Computed properties of MgCa2TeO6 (Fm-3m)

This crystal was modelled from MgPb2TeO6 (Fm-3m) by replacing Pb by Ca.

Method
We optimised the atoms and lattice with plane-wave PBE in VASP, keeping the symmetry. We then ran the hybrid HSE06 (our DFT code) on the result. For comparison we relaxed it with the machine-learned potential SevenNet-l3i5 and r2SCAN (our DFT code).

Computing times, on virtual CPUs of a shared Intel Xeon (Granite Rapids) server
Method | k-points | One run
PBE (VASP) | 7×7×7 | not given
r2SCAN (our DFT code) | 7×7×7 | 22 s on 1 CPU
HSE06 (our DFT code) | 4×4×4 | 2.1 min on 1 CPU
SevenNet-l3i5 | n/a | under 1 s on 1 CPU
One run is the wall time to compute the 10-atom cell from scratch, at fixed geometry with those k-points, plus any analysis of its bands, orbitals and charges, which differs between methods.

A machine-learned potential finds that this structure, once disturbed, distorts and gains at least 82 meV per atom. Spin-orbit coupling is left out of the properties listed below, though the crystal holds Te.

Properties
Property | PBE | HSE06 | SevenNet-l3i5 | r2SCAN
Band gap (eV) | 2.58 | 4.35 | n/a | 3.82
Formation energy (eV/atom) | −2.234 | n/a | −2.223 | −2.457
Volume per atom (Å³) | 12.22 | n/a | 12.26 | 11.80
Bulk modulus (GPa) | n/a | n/a | 128 | 143
Harmonic-mean electron mass (m_e) | 0.376 | n/a | n/a | 0.411
Shear modulus (GPa) | n/a | n/a | 80 | 92
Debye temperature from elasticity (K) | n/a | n/a | 608 | 648

In PBE the gap is direct; the valence edge is mainly O p; the conduction edge is mainly Te s, O p and O s.

Stability
At 0 K, r2SCAN finds it unstable, with imaginary vibration at the zone centre (down to 215i cm⁻¹).

Structure
The crystal is cubic (Fm-3m). Its primitive cell in extended XYZ format, in Å:
10
Lattice="0 3.9388 3.9388 3.9388 0 3.9388 3.9388 3.9388 0" pbc="T T T"
O 3.939 2.019 3.939
O 5.858 3.939 3.939
O 2.019 3.939 3.939
O 3.939 3.939 5.858
O 3.939 3.939 2.019
O 3.939 5.858 3.939
Mg 0 0 0
Te 3.939 3.939 3.939
Ca 5.908 5.908 5.908
Ca 1.969 1.969 1.969

Mg has 6 O at 2.02 Å; Te has 6 O at 1.92 Å.